Relaxed structures: WMo

Biaxial strain was applied to WMo in the (001) plane. Positive strain is tensile. Indices refer to the conventional cell of the ordered crystal (Cmme). On the cubic axes of the simpler crystal in which Mo and W aren't told apart, (001) is of the type {110}. The atoms and the rest of the lattice relaxed, so that the only stress is the imposed one.

WMo (Cmme), -1.6% biaxial strain in the (001) plane, relaxed in PBEsol:
{"group": "Cmme", "cell": {"a": 3.089, "b": 4.374, "c": 9.023}, "sites": [["Mo", "4g", 0, 0.25, 0.6243], ["W", "4g", 0, 0.25, 0.1258]]}

WMo (Cmme), -0.8% biaxial strain in the (001) plane, relaxed in PBEsol:
{"group": "Cmme", "cell": {"a": 3.114, "b": 4.41, "c": 8.96}, "sites": [["Mo", "4g", 0, 0.25, 0.3758], ["W", "4g", 0, 0.25, 0.8742]]}

WMo (Cmme), +0.8% biaxial strain in the (001) plane, relaxed in PBEsol:
{"group": "Cmme", "cell": {"a": 3.164, "b": 4.481, "c": 8.83}, "sites": [["Mo", "4g", 0, 0.25, 0.3757], ["W", "4g", 0, 0.25, 0.8742]]}

WMo (Cmme), +1.6% biaxial strain in the (001) plane, relaxed in PBEsol:
{"group": "Cmme", "cell": {"a": 3.19, "b": 4.516, "c": 8.764}, "sites": [["Mo", "4g", 0, 0.25, 0.6243], ["W", "4g", 0, 0.25, 0.1258]]}

WMo (Cmme), +1.6% biaxial strain in the (001) plane, other dimensions held, relaxed in PBEsol:
{"group": "Cmme", "cell": {"a": 3.19, "b": 4.516, "c": 8.895}, "sites": [["Mo", "4g", 0, 0.25, 0.6244], ["W", "4g", 0, 0.25, 0.1256]]}
